Relaxed structures: LaRh2

In LaRh2, every Rh atom was replaced by Co, Ni or Pt. Each began in the structure of LaRh2, and the atoms and the lattice relaxed within its symmetry.

LaRh2 (Fd-3m), relaxed in vdW-DF3-opt1 (Quantum ESPRESSO):
{"group": "Fd-3m", "origin": 2, "cell": {"a": 7.623}, "sites": [["La", "8a", 0.125, 0.125, 0.125], ["Rh", "16d", 0, 0, 0.5]]}

LaRh2 (Fd-3m), relaxed in rVV10 (VASP):
{"group": "Fd-3m", "origin": 2, "cell": {"a": 7.78}, "sites": [["La", "8a", 0.125, 0.125, 0.125], ["Rh", "16d", 0, 0, 0.5]]}

LaCo2 (Fd-3m), spin-polarized, relaxed in rVV10 (VASP):
{"group": "Fd-3m", "origin": 2, "cell": {"a": 7.379}, "sites": [["Co", "16d", 0, 0, 0.5], ["La", "8a", 0.125, 0.125, 0.125]]}

LaNi2 (Fd-3m), relaxed in rVV10 (VASP):
{"group": "Fd-3m", "origin": 2, "cell": {"a": 7.447}, "sites": [["La", "8a", 0.125, 0.125, 0.125], ["Ni", "16d", 0, 0, 0.5]]}

LaPt2 (Fd-3m), relaxed in vdW-DF3-opt1 (Quantum ESPRESSO):
{"group": "Fd-3m", "origin": 2, "cell": {"a": 7.783}, "sites": [["La", "8a", 0.125, 0.125, 0.125], ["Pt", "16d", 0, 0, 0.5]]}

LaPt2 (Fd-3m), relaxed in rVV10 (VASP):
{"group": "Fd-3m", "origin": 2, "cell": {"a": 7.958}, "sites": [["La", "8a", 0.125, 0.125, 0.125], ["Pt", "16d", 0, 0, 0.5]]}

LaPt2 (Fd-3m), relaxed in r2SCAN+rVV10 (our DFT code):
{"group": "Fd-3m", "origin": 2, "cell": {"a": 7.786}, "sites": [["La", "8a", 0.125, 0.125, 0.125], ["Pt", "16d", 0, 0, 0.5]]}

LaNi2 (Fd-3m), held on the lattice of LaRh2, spin-polarized, relaxed in r2SCAN (our DFT code):
{"group": "Fd-3m", "origin": 2, "cell": {"a": 7.651}, "sites": [["La", "8a", 0.125, 0.125, 0.125], ["Ni", "16d", 0, 0, 0.5]]}

LaNi2 (Fd-3m), held on the lattice of LaRh2, spin-polarized, relaxed in PBEsol (our DFT code):
{"group": "Fd-3m", "origin": 2, "cell": {"a": 7.579}, "sites": [["La", "8a", 0.125, 0.125, 0.125], ["Ni", "16d", 0, 0, 0.5]]}

LaNi2 (Fd-3m), held on the lattice of LaRh2, spin-polarized, relaxed in rVV10 (VASP):
{"group": "Fd-3m", "origin": 2, "cell": {"a": 7.78}, "sites": [["La", "8a", 0.125, 0.125, 0.125], ["Ni", "16d", 0, 0, 0.5]]}

LaNi2 (Fd-3m), held on the lattice of LaRh2, spin-polarized, relaxed in r2SCAN+rVV10 (our DFT code):
{"group": "Fd-3m", "origin": 2, "cell": {"a": 7.618}, "sites": [["La", "8a", 0.125, 0.125, 0.125], ["Ni", "16d", 0, 0, 0.5]]}

LaNi2 (Fd-3m), held on the lattice of LaRh2, spin-polarized, relaxed in HSE06 (our DFT code) (doubtful):
{"group": "Fd-3m", "origin": 2, "cell": {"a": 7.619}, "sites": [["La", "8a", 0.125, 0.125, 0.125], ["Ni", "16d", 0, 0, 0.5]]}
